Magnetic moments of Tb5Fe2Zn2In2 (Pbam)

The starting structure is that of Tb5Ni2In4 (Pbam), with Ni replaced by Fe, and the In on one of its sites replaced by Zn.

Method
VASP relaxed the atoms and the lattice in PBE, with PBE PAW potentials (Fe_pv, Zn, In_d, Tb_3), a 520 eV cutoff, Gaussian smearing of 0.1 eV and 4×2×7 k-points along the computed cell's own vectors. The spins are collinear and spin–orbit coupling is left out, so no moment has an orbital part. An atom's moment is the part within a sphere round it, so the atoms' moments needn't add up to the cell's. In a test, such moments on V to Ni lay typically 0.2 to 0.4 μB from measured ordered moments. In a test, a search of spin orders like the one below ended with antiparallel spins for three in four known antiferromagnets, and with parallel ones for seven in eight ferromagnets.

Computing times, on virtual CPUs of a shared server
Method | k-points | Work | Runs | Total CPU time
PBE (VASP) | 4×2×7 | 1 cell of 22 atoms, relaxed | 5 | 20 h
A total includes any relaxation, mostly from another method's geometry, and further runs for band edges, spin states, other properties or references, whose cells and meshes can differ.

The 4f electrons of Tb are frozen in the core, as in Tb³⁺, so no computed moment includes theirs. By Hund's rules the free ion has 9 μB, from spin and orbit together, and a crystal's field can lower that. The PBE formation energy is against the pure elements, each relaxed by the same method, and has no fitted corrections. In a test on known compounds, such values lay typically 0.05 eV per atom from measured enthalpies, and over 0.18 in one case of ten. It doesn't show whether the crystal is stable against other compounds.

Structure
The crystal is orthorhombic, Pbam (No. 55), with a = 7.641 Å, b = 17.789 Å, c = 3.658 Å. These and the sites are of the conventional cell, and the computed one has 22 atoms.

Element | Site | Position | Spin moment in PBE, without the 4f electrons of Tb (μB)
Fe | 4h | 0.0163, 0.3054, 1/2 | 1.76
Zn | 4h | 0.2848, 0.0742, 1/2 | −0.01
In | 4h | 0.4100, 0.3488, 1/2 | −0.01
Tb | 2a | 0, 0, 0 | −0.06
Tb | 4g | 0.2324, 0.2170, 0 | −0.20
Tb | 4g | 0.0978, 0.4163, 0 | −0.19

Results
Net spin moment of the 22-atom cell, without the 4f electrons of Tb: PBE gives 4.82 μB
Formation energy: PBE gives −0.242 eV/atom
Volume: PBE gives 22.60 Å³ per atom

In PBE the state given has parallel spins, and no gap or one of under 0.1 eV. Its spins started with sizes of 3 μB on Fe. The crystal was first relaxed from a start with parallel spins, and two other patterns of signs were then tried at that geometry. The first state is the one given. The nearest other had antiparallel spins that cancel, and lay 14 meV per atom of Fe above it. An order that wasn't tried may lie lower. The relaxation kept the symmetry of the atoms and their starting spins. Any distortions of under 0.02 Å were then averaged out.